Computed properties of Cu2TaNbO6 (R-3)

Cu2TaNbO6 was modelled from LiTaO3 (R3c) by replacing 50% of the Ta by Nb in an ordered pattern, then replacing Li by Cu.

Method
PBEsol: plane-wave DFT (VASP), gave the structure
MACE-MPA-0: machine-learned potential, relaxed for itself

Computing times, on virtual CPUs of a shared server
Method | k-points | One run
PBEsol (VASP) | 6×6×6 | 4.4 min on 1 CPU
MACE-MPA-0 | n/a | under 1 s on 1 CPU
One run is the wall time to compute the 10-atom cell from scratch, at fixed geometry with those k-points, plus any analysis of its bands, orbitals and charges, which differs between methods.

In PBEsol, the valence edge lies off the points of symmetry and was only roughly located, which at times puts the hole mass 10% or more off.

Structure
{"space_group": "R-3 (No. 148, hexagonal axes)", "abc_angstrom": [5.158, 5.158, 14.235], "angles": [90, 90, 120], "sites": [["Cu", "6c", 0, 0, 0.2502], ["O", "18f", 0.3807, 0.0002, 0.2498], ["Nb", "3a", 0, 0, 0], ["Ta", "3b", 0, 0, 0.5]]}

Ta has 6 O at 2.00 Å; Nb has 6 O at 2.00 Å; Cu has 3 O at 1.96 Å.

Properties
Property | PBEsol | MACE-MPA-0
Band gap (eV) | 0.51 | n/a
Formation energy (eV/atom) | −2.039 | −2.047
Volume per atom (Å³) | 10.93 | 11.47
Bulk modulus (GPa) | n/a | 199
Harmonic-mean electron mass (m_e) | 0.551 | n/a
Harmonic-mean hole mass (m_e) | 2.68 | n/a

In PBEsol the gap is indirect; the valence edge is mainly Cu d; the conduction edge is mainly Nb d and Ta d.

Stability
At 0 K, MACE-MPA-0 finds it unstable, with imaginary vibration at the zone centre (down to 41i cm⁻¹).